Relaxed structures: Ca2SiS4

One point defect at a time was put into Ca2SiS4: Si-on-S antisite (5-fold site); O interstitial. The perfect cell has 28 atoms. Its lattice was held, and the atoms relaxed.

Ca2SiS4 (Ama2), relaxed in HSE06 (VASP):
{"group": "Ama2", "cell": {"a": 9.468, "b": 9.876, "c": 6.836}, "sites": [["Ca", "4a", 0, 0, 0.9984], ["Ca", "4b", 0.25, 0.3129, 0.0555], ["S", "4b", 0.25, 0.0754, 0.7569], ["S", "4b", 0.25, 0.4216, 0.6902], ["S", "8c", 0.0682, 0.2276, 0.3611], ["Si", "4b", 0.25, 0.2317, 0.5412]]}

Ca2SiS4 (Ama2), relaxed in PBEsol (Quantum ESPRESSO):
{"group": "Ama2", "cell": {"a": 9.333, "b": 9.7, "c": 6.76}, "sites": [["Ca", "4a", 0, 0, 0.0001], ["Ca", "4b", 0.25, 0.3093, 0.0548], ["S", "4b", 0.25, 0.0709, 0.7609], ["S", "4b", 0.25, 0.4234, 0.692], ["S", "8c", 0.0641, 0.2244, 0.3582], ["Si", "4b", 0.25, 0.2293, 0.5402]]}

A neutral Si-on-S antisite (5-fold site) in Ca2SiS4 (Ama2), 28-atom cell, spin-polarized, relaxed in HSE06 (VASP):
28
Lattice="0 0 -6.8362 -9.4682 0 0 0 9.8759 0" pbc="T T T"
S -8.839 2.673 -5.97
S -5.364 2.673 -5.97
S -4.097 7.238 -5.846
S -0.637 7.238 -5.846
S -2.367 0.776 -5.227
Si -7.101 9.199 -5.087
S -2.367 4.19 -4.726
S -7.101 5.578 -4.646
Ca -7.101 2.136 -3.819
Ca -2.367 8.094 -3.825
Si -2.367 2.299 -3.737
Si -7.101 7.462 -3.589
Ca -4.68 4.962 -3.338
Ca -0.054 4.962 -3.338
S -4.081 2.248 -2.496
S -0.653 2.248 -2.496
S -8.834 7.522 -2.347
S -5.368 7.522 -2.347
S -7.101 4.19 -1.756
S -2.367 5.659 -1.682
S -7.101 0.781 -1.436
S -2.367 9.078 -1.32
Ca -2.367 3.081 -0.375
Si -7.101 2.608 -0.333
Ca -7.101 6.65 -0.322
Ca -4.728 0.043 -0.155
Ca -0.006 0.043 -0.155
Si -2.367 7.232 -0.242

A neutral Si-on-S antisite (5-fold site) in Ca2SiS4 (Ama2), 28-atom cell, spin-polarized, relaxed in PBEsol (Quantum ESPRESSO):
28
Lattice="0 0 -6.7604 -9.3332 0 0 0 9.7001 0" pbc="T T T"
S -8.754 2.644 -5.873
S -5.246 2.644 -5.873
S -4.08 7.088 -5.766
S -0.586 7.088 -5.766
S -2.333 0.714 -5.191
Si -7 9.091 -5.052
S -2.333 4.138 -4.689
S -7 5.431 -4.621
Ca -7 2.13 -3.759
Ca -2.333 7.898 -3.769
Si -2.333 2.239 -3.692
Si -7 7.336 -3.576
Ca -4.62 4.871 -3.315
Ca -0.047 4.871 -3.315
S -4.06 2.185 -2.448
S -0.607 2.185 -2.448
S -8.744 7.418 -2.324
S -5.256 7.418 -2.324
S -7 4.162 -1.739
S -2.333 5.524 -1.696
S -7 0.74 -1.42
S -2.333 8.942 -1.322
Ca -2.333 2.997 -0.37
Si -7 2.577 -0.309
Ca -7 6.588 -0.313
Ca -4.653 0.046 -0.153
Ca -0.014 0.046 -0.153
Si -2.333 7.089 -0.238

A neutral Si-on-S antisite (5-fold site) in Ca2SiS4 (Ama2), 28-atom cell, spin-polarized, relaxed in r2SCAN (VASP):
28
Lattice="0 0 -6.8433 -9.4498 0 0 0 9.8471 0" pbc="T T T"
S -8.833 2.687 -5.97
S -5.342 2.687 -5.97
S -4.099 7.194 -5.855
S -0.626 7.194 -5.855
S -2.362 0.75 -5.227
Si -7.087 9.197 -5.084
S -2.362 4.171 -4.733
S -7.087 5.554 -4.662
Ca -7.087 2.14 -3.814
Ca -2.362 8.044 -3.82
Si -2.362 2.279 -3.738
Si -7.087 7.445 -3.608
Ca -4.674 4.945 -3.353
Ca -0.051 4.945 -3.353
S -4.083 2.223 -2.497
S -0.642 2.223 -2.497
S -8.826 7.521 -2.365
S -5.349 7.521 -2.365
S -7.087 4.201 -1.748
S -2.362 5.626 -1.687
S -7.087 0.784 -1.427
S -2.362 9.048 -1.322
Ca -2.362 3.059 -0.373
Si -7.087 2.617 -0.324
Ca -7.087 6.663 -0.319
Ca -4.715 0.047 -0.152
Ca -0.01 0.047 -0.152
Si -2.362 7.199 -0.242

A neutral O interstitial in Ca2SiS4 (Ama2), 28-atom cell, relaxed in HSE06 (VASP):
29
Lattice="0 0 -6.8362 -9.4682 0 0 0 9.8759 0" pbc="T T T"
Ca -4.925 9.649 -6.323
S -0.53 6.654 -6.074
S -5.277 2.757 -5.892
S -8.98 8.397 -5.757
S -8.648 2.708 -5.74
S -3.795 7.208 -5.579
S -2.363 0.849 -5.277
S -2.3 4.23 -4.773
S -6.905 6.044 -4.713
O -6.458 9.265 -4.463
Ca -1.728 8.3 -3.896
Ca -6.787 1.559 -3.77
Si -2.42 2.364 -3.79
Ca -9.271 4.871 -3.595
Si -6.857 7.918 -3.634
Ca -4.665 5.089 -3.434
S -4.168 2.283 -2.623
S -8.759 7.823 -2.577
S -0.766 2.356 -2.463
S -5.412 7.564 -2.122
S -7.094 4.125 -1.808
S -2.387 5.6 -1.739
S -2.452 9.011 -1.273
S -6.984 0.753 -1.147
Ca -0.163 0.501 -0.54
Ca -7.387 6.617 -0.501
Ca -2.743 3.123 -0.397
Si -2.416 7.144 -0.321
Si -7.015 2.675 -0.242

A neutral O interstitial in Ca2SiS4 (Ama2), 28-atom cell, relaxed in PBEsol (Quantum ESPRESSO):
29
Lattice="0 0 -6.7604 -9.3332 0 0 0 9.7001 0" pbc="T T T"
Ca -4.84 9.522 -6.223
S -0.518 6.508 -5.953
S -5.18 2.751 -5.791
S -8.588 2.676 -5.709
S -8.805 8.259 -5.627
S -3.831 7.035 -5.533
S -2.303 0.785 -5.253
S -2.27 4.178 -4.742
S -6.852 5.892 -4.643
O -6.387 9.156 -4.434
Si -2.369 2.298 -3.756
Ca -1.768 8.087 -3.835
Ca -6.766 1.593 -3.734
Si -6.789 7.798 -3.603
Ca -9.181 4.823 -3.5
Ca -4.613 4.962 -3.408
S -4.111 2.201 -2.565
S -0.681 2.298 -2.452
S -8.674 7.712 -2.485
S -5.29 7.447 -2.127
S -6.978 4.085 -1.831
S -2.322 5.493 -1.78
S -2.448 8.897 -1.26
S -6.831 0.712 -1.157
Ca -0.111 0.43 -0.576
Ca -7.224 6.534 -0.474
Ca -2.628 3.029 -0.403
Si -2.395 7.015 -0.316
Si -6.913 2.642 -0.246

A neutral O interstitial in Ca2SiS4 (Ama2), 28-atom cell, relaxed in r2SCAN (VASP):
29
Lattice="0 0 -6.8433 -9.4498 0 0 0 9.8471 0" pbc="T T T"
Ca -4.908 9.637 -6.319
S -0.531 6.632 -6.066
S -5.267 2.777 -5.889
S -8.653 2.714 -5.763
S -8.955 8.383 -5.752
S -3.818 7.166 -5.6
S -2.353 0.83 -5.286
S -2.297 4.213 -4.783
S -6.903 6.019 -4.709
O -6.45 9.25 -4.469
Ca -1.744 8.251 -3.894
Ca -6.804 1.577 -3.77
Si -2.408 2.344 -3.796
Ca -9.265 4.869 -3.586
Si -6.844 7.9 -3.632
Ca -4.661 5.057 -3.445
S -4.153 2.251 -2.62
S -8.747 7.82 -2.562
S -0.738 2.332 -2.481
S -5.385 7.55 -2.133
S -7.078 4.124 -1.816
S -2.373 5.58 -1.752
S -2.457 8.992 -1.276
S -6.952 0.75 -1.147
Ca -0.149 0.484 -0.56
Ca -7.356 6.614 -0.49
Ca -2.713 3.096 -0.399
Si -2.419 7.122 -0.323
Si -7.003 2.676 -0.241
